Crystal record: Li2Mn3VO8 (C2/m)

This crystal was derived from Li2Mn3NbO8 (R-3m) by replacing Nb by V.

We optimised the atoms and lattice with plane-wave PBE in VASP, keeping the symmetry. For comparison we relaxed it with the machine-learned potential PET-OMat-S.

Computing times, on virtual CPUs of a shared server
Method | k-points | One run
PBE (VASP) | 6×6×6 | 3.4 min on 16 CPUs
PET-OMat-S | n/a | under 1 s on 1 CPU
One run is the wall time to compute the 14-atom cell from scratch, at fixed geometry with those k-points, plus any analysis of its bands, orbitals and charges, which differs between methods.

PBE often misses the gap of magnetic compounds like this one. The formation energy's elemental references include antiferromagnetic fcc Mn. Bulk Li2Mn3VO8 was computed with one antiparallel order, which can lower its symmetry. At its relaxed geometry under PBE, the parallel order ends about 30 meV per magnetic atom higher, and no other order was tried.

Monoclinic, C2/m (No. 12), with a = 9.981 Å, b = 5.938 Å, c = 5.812 Å, β = 125.0°
Li 4i (0.122, 0, 0.370)
O 4i (0.735, 0, 0.211), 4i (0.266, 0, 0.243), 8j (0.484, 0.227, 0.229)
Mn 4e (1/4, 1/4, 0), 2b (0, 1/2, 0)
V 2d (0, 1/2, 1/2)

Li has 4 O at 1.96 to 2.00 Å; Mn has 6 O at 1.92 to 1.99 Å; V has 6 O at 1.92 to 2.01 Å.

Property | Method and value
Formation energy (eV/atom) | PBE gives −1.992
Spin moment per atom (μB) | PBE gives 0.37
Volume per atom (Å³) | PBE gives 10.08, PET-OMat-S gives 10.71
Bulk modulus (GPa) | PET-OMat-S gives 111

It has no band gap in PBE.

At 0 K, PET-OMat-S finds no imaginary vibration at the zone centre.